Relaxed structures: Sr2ZnGa4Al3

One point defect at a time was put into Sr2ZnGa4Al3: Al vacancy (5-fold site); Al-on-Ga antisite (site 1 of 3). The perfect cell has 30 atoms. Its lattice was held, and the atoms relaxed.

Sr2ZnGa4Al3 (P-4m2), relaxed in r2SCAN:
{"group": "P-4m2", "cell": {"a": 4.37, "c": 10.967}, "sites": [["Al", "1b", 0.5, 0.5, 0], ["Al", "2g", 0, 0.5, 0.3667], ["Ga", "1c", 0.5, 0.5, 0.5], ["Ga", "1d", 0, 0, 0.5], ["Ga", "2g", 0, 0.5, 0.1334], ["Sr", "2g", 0, 0.5, 0.7507], ["Zn", "1a", 0, 0, 0]]}

Sr2ZnGa4Al3 (P-4m2), relaxed in PBEsol:
{"group": "P-4m2", "cell": {"a": 4.333, "c": 10.919}, "sites": [["Al", "1b", 0.5, 0.5, 0], ["Al", "2g", 0, 0.5, 0.3655], ["Ga", "1c", 0.5, 0.5, 0.5], ["Ga", "1d", 0, 0, 0.5], ["Ga", "2g", 0, 0.5, 0.1335], ["Sr", "2g", 0, 0.5, 0.7508], ["Zn", "1a", 0, 0, 0]]}

Sr2ZnGa4Al3 (P-4m2), relaxed in r2SCAN+rVV10:
{"group": "P-4m2", "cell": {"a": 4.347, "c": 10.95}, "sites": [["Al", "1b", 0.5, 0.5, 0], ["Al", "2g", 0, 0.5, 0.3664], ["Ga", "1c", 0.5, 0.5, 0.5], ["Ga", "1d", 0, 0, 0.5], ["Ga", "2g", 0, 0.5, 0.1337], ["Sr", "2g", 0, 0.5, 0.7505], ["Zn", "1a", 0, 0, 0]]}

A neutral Al vacancy (5-fold site) in Sr2ZnGa4Al3 (P-4m2), 30-atom cell, relaxed in r2SCAN:
29
Lattice="4.3703 4.3703 0 -4.3703 8.7406 0 0 0 10.9666" pbc="T T T"
Ga 2.185 4.37 1.465
Ga -2.181 8.74 1.456
Ga 2.181 8.741 1.456
Sr 0 2.185 2.655
Sr -0.003 6.558 2.754
Sr 0.003 10.923 2.754
Al -2.148 4.334 4.037
Al -2.222 8.777 4.037
Al 2.185 4.37 4.097
Ga -2.185 6.555 5.444
Ga 0 8.741 5.446
Ga 0.009 0.207 5.587
Ga 1.985 2.177 5.577
Ga -0.009 4.164 5.587
Ga 2.385 6.564 5.577
Al 0.063 6.487 6.854
Al -0.063 10.994 6.854
Sr -2.169 4.349 8.184
Sr 2.185 4.37 8.215
Sr -2.201 8.762 8.184
Ga -0.012 6.564 9.459
Ga 0.012 10.917 9.459
Ga 0 2.185 9.567
Al -2.185 6.555 10.947
Zn 0 8.741 10.948
Zn -0.003 4.407 10.958
Al 2.139 6.558 10.964
Al -2.139 10.923 10.964
Zn 0.003 13.074 10.958

A neutral Al vacancy (5-fold site) in Sr2ZnGa4Al3 (P-4m2), 30-atom cell, relaxed in PBEsol:
29
Lattice="4.333 4.333 0 -4.333 8.666 0 0 0 10.919" pbc="T T T"
Ga -2.164 4.329 1.453
Ga 2.167 4.333 1.465
Ga -2.169 8.67 1.453
Sr 0 2.167 2.655
Sr -0.003 6.504 2.733
Sr 0.003 10.828 2.733
Al -2.121 4.29 4.018
Al -2.212 8.709 4.018
Al 2.167 4.333 4.075
Ga -2.167 6.5 5.424
Ga 0 8.666 5.423
Ga 0.004 0.225 5.593
Ga 1.949 2.163 5.582
Ga -0.004 4.108 5.593
Ga 2.384 6.503 5.582
Al 0.065 6.43 6.835
Al -0.065 10.902 6.835
Sr 2.167 4.333 8.185
Sr -2.166 8.67 8.154
Sr 2.166 8.662 8.154
Ga 0 2.167 9.384
Ga 0 6.498 9.429
Ga 0 10.834 9.429
Zn -0.001 0.008 10.899
Al 2.164 2.168 10.901
Zn 0.001 4.325 10.899
Al -2.167 6.5 10.904
Al 2.169 6.498 10.901
Zn 0 8.666 10.907

A neutral Al vacancy (5-fold site) in Sr2ZnGa4Al3 (P-4m2), 30-atom cell, relaxed in r2SCAN+rVV10:
29
Lattice="4.3469 4.3469 0 -4.3469 8.6939 0 0 0 10.9502" pbc="T T T"
Ga 2.173 4.347 1.467
Ga -2.17 8.695 1.455
Ga 2.17 8.693 1.455
Sr 0 2.173 2.653
Sr -0.003 6.524 2.745
Sr 0.003 10.864 2.745
Al -2.135 4.31 4.027
Al -2.212 8.731 4.027
Al 2.173 4.347 4.09
Ga -2.173 6.52 5.437
Ga 0 8.694 5.439
Ga 0.01 0.211 5.584
Ga 1.968 2.164 5.576
Ga -0.01 4.136 5.584
Ga 2.379 6.53 5.576
Al 0.064 6.453 6.849
Al -0.064 10.935 6.849
Sr -2.159 4.327 8.175
Sr 2.173 4.347 8.204
Sr -2.188 8.714 8.175
Ga -0.009 6.526 9.448
Ga 0.009 10.861 9.448
Ga 0 2.173 9.518
Zn -0.001 4.371 10.939
Al -2.173 6.52 10.931
Al 2.14 6.52 10.945
Zn 0 8.694 10.933
Al -2.14 10.867 10.945
Zn 0.001 13.017 10.939

A neutral Al-on-Ga antisite (site 1 of 3) in Sr2ZnGa4Al3 (P-4m2), 30-atom cell, relaxed in r2SCAN:
{"group": "C222", "cell": {"a": 6.181, "b": 18.542, "c": 10.967}, "sites": [["Al", "2b", 0, 0.5, 0], ["Al", "2c", 0, 0.5, 0.5], ["Al", "4g", 0, 0.1678, 0], ["Al", "4k", 0.25, 0.25, 0.3697], ["Al", "8l", 0.2471, 0.0831, 0.6362], ["Ga", "2d", 0, 0, 0.5], ["Ga", "4h", 0, 0.1652, 0.5], ["Ga", "4h", 0, 0.3367, 0.5], ["Ga", "4k", 0.25, 0.25, 0.1354], ["Ga", "8l", 0.2493, 0.0838, 0.8683], ["Sr", "4k", 0.25, 0.25, 0.749], ["Sr", "8l", 0.249, 0.4163, 0.2471], ["Zn", "2a", 0, 0, 0], ["Zn", "4g", 0, 0.3322, 0]]}

A neutral Al-on-Ga antisite (site 1 of 3) in Sr2ZnGa4Al3 (P-4m2), 30-atom cell, relaxed in PBEsol:
{"group": "C222", "cell": {"a": 6.128, "b": 18.383, "c": 10.919}, "sites": [["Al", "2b", 0, 0.5, 0], ["Al", "2c", 0, 0.5, 0.5], ["Al", "4g", 0, 0.1679, 0], ["Al", "4k", 0.25, 0.25, 0.3685], ["Al", "8l", 0.247, 0.0832, 0.6374], ["Ga", "2d", 0, 0, 0.5], ["Ga", "4h", 0, 0.1653, 0.5], ["Ga", "4h", 0, 0.3364, 0.5], ["Ga", "4k", 0.25, 0.25, 0.1357], ["Ga", "8l", 0.2493, 0.0838, 0.8683], ["Sr", "4k", 0.25, 0.25, 0.7492], ["Sr", "8l", 0.2489, 0.4163, 0.2472], ["Zn", "2a", 0, 0, 0], ["Zn", "4g", 0, 0.3322, 0]]}

A neutral Al-on-Ga antisite (site 1 of 3) in Sr2ZnGa4Al3 (P-4m2), 30-atom cell, relaxed in r2SCAN+rVV10:
{"group": "C222", "cell": {"a": 6.148, "b": 18.443, "c": 10.95}, "sites": [["Al", "2b", 0, 0.5, 0], ["Al", "2c", 0, 0.5, 0.5], ["Al", "4g", 0, 0.1679, 0], ["Al", "4k", 0.25, 0.25, 0.3693], ["Al", "8l", 0.247, 0.0831, 0.6368], ["Ga", "2d", 0, 0, 0.5], ["Ga", "4h", 0, 0.165, 0.5], ["Ga", "4h", 0, 0.3368, 0.5], ["Ga", "4k", 0.25, 0.25, 0.1357], ["Ga", "8l", 0.2493, 0.0838, 0.8681], ["Sr", "4k", 0.25, 0.25, 0.7489], ["Sr", "8l", 0.249, 0.4162, 0.2471], ["Zn", "2a", 0, 0, 0], ["Zn", "4g", 0, 0.3322, 0]]}
